Relaxed structures: In2TeS

In In2TeS, every In atom was replaced by Ga, Hg or Pb. Each began in the structure of In2TeS, and the atoms and the lattice relaxed within its symmetry.

Ga2TeS (Ima2), unstable to distortion according to a learned potential, relaxed in PBEsol (VASP):
{"group": "Ima2", "cell": {"a": 6.202, "b": 7.74, "c": 7.801}, "sites": [["Ga", "4a", 0, 0, 0.2619], ["Ga", "4a", 0, 0, 0.7608], ["S", "4b", 0.25, 0.1579, 0.4128], ["Te", "4b", 0.25, 0.6919, 0.5645]]}

Hg2TeS (Ima2), unstable to distortion according to a learned potential, relaxed in PBEsol (VASP):
{"group": "Ima2", "cell": {"a": 7.292, "b": 7.31, "c": 7.355}, "sites": [["Hg", "4a", 0, 0, 0.293], ["Hg", "4a", 0, 0, 0.7927], ["S", "4b", 0.25, 0.2396, 0.3433], ["Te", "4b", 0.25, 0.7481, 0.0711]]}

Pb2TeS (Imma), unstable to distortion according to a learned potential, relaxed in PBEsol (VASP):
{"group": "Imma", "cell": {"a": 7.487, "b": 7.753, "c": 7.879}, "sites": [["Pb", "8g", 0.25, 0.0253, 0.75], ["S", "4e", 0, 0.25, 0.5733], ["Te", "4e", 0, 0.25, 0.0581]]}

Pb2TeS (Imma), held on the lattice of In2TeS, relaxed in PBEsol (VASP):
{"group": "Imma", "cell": {"a": 6.744, "b": 8.095, "c": 8.125}, "sites": [["Pb", "8g", 0.25, 0.0267, 0.75], ["S", "4e", 0, 0.25, 0.5718], ["Te", "4e", 0, 0.25, 0.051]]}
